Computed properties of MoRhAl (I4mm)

MoRhAl was modelled from MoRhCu (Imm2) by replacing Cu by Al.

We optimised the atoms and lattice with plane-wave PBEsol in our DFT code, keeping the symmetry. For comparison we relaxed it with the hybrid HSE06 (our DFT code).

Computing times, on virtual CPUs of a shared AMD EPYC server
Method | k-points | One run
PBEsol (our DFT code) | 14×14×14 | 34 s on 1 CPU
r2SCAN (our DFT code) | 14×14×14 | 77 s on 1 CPU
r2SCAN-L (VASP) | 14×14×14 | not given
HSEsol (our DFT code) | 11×11×11 | 37 s on 4 CPUs
HSE06 (our DFT code) | 11×11×11 | 38 s on 4 CPUs
RPA@r2SCAN (VASP) | n/a | not given
One run is the wall time to compute the 3-atom cell from scratch, at fixed geometry with those k-points, plus any analysis of its bands, orbitals and charges, which differs between methods. The RPA's time for a cell covers about twenty starts of its program, on the primitive cell and several k-meshes, which count as one run.

The cell's proportions changed by 76% as it relaxed. The plasma energy is the unscreened one, from the bands' slopes on the Fermi surface, which was sampled on a fine grid of its own, and not on the k-mesh. It is not the plasmon's energy, which is shifted by transitions between bands. Among metals that have been measured, Drude fits to optical data mostly come within 10% of such values for simple and noble metals. They are up to about 40% lower for transition metals and their compounds, and lower still for strongly correlated ones. The mean over directions is a root mean square, and can be far from the value in any one direction: here the values in the basal plane and along c differ by a factor of up to 1.5. The resistivity is only the part that phonons cause in a perfect, ordered crystal, by the Boltzmann equation with harmonic phonons and no thermal expansion. In tests, half of 74 compounds measured 1.1 to 2 times r2SCAN's value, or 1.2 to 2.1 times PBEsol's, in part from their defects. A quarter measured more, carbides often several times as much, and a few about a third less than was computed. The mean over directions is the inverse of the mean conductivity, and is near a polycrystal's value. HSE06 tends to make a metal's bands too wide and its moments too large, so a GGA is often nearer to measurement.

data_MoRhAl
_symmetry_space_group_name_H-M 'I4mm'
_symmetry_Int_Tables_number 107
_cell_length_a 2.835
_cell_length_b 2.835
_cell_length_c 10.482
_cell_angle_alpha 90
_cell_angle_beta 90
_cell_angle_gamma 90
loop_
_atom_site_label
_atom_site_fract_x
_atom_site_fract_y
_atom_site_fract_z
Al1 0 0 0.3253
Mo1 0 0 0.0021
Rh1 0 0 0.6751

Formation energy (eV/atom): PBEsol gives −0.487, HSE06 gives −0.588
Volume per atom (Å³): PBEsol gives 14.04, HSE06 gives 14.00
Resistivity from phonons at 300 K (mean over directions), in μΩ cm: PBEsol gives 31.5
Drude plasma energy (mean over directions), in eV: PBEsol gives 3.64

It has no band gap in PBEsol, and the states at the Fermi level are mainly Mo d and Rh d. It has none in HSEsol or HSE06 either.

At 0 K, PBEsol finds no imaginary vibration in a supercell of 375 atoms. The RPA's numerical error is about 5 meV per atom in a crystal with a clear gap and 15 in one without, or at times three times that, so it doesn't resolve smaller differences. In RPA@r2SCAN (VASP), at the PBEsol geometry and so with some strain energy, this crystal's formation energy from the elements is −0.477 eV/atom.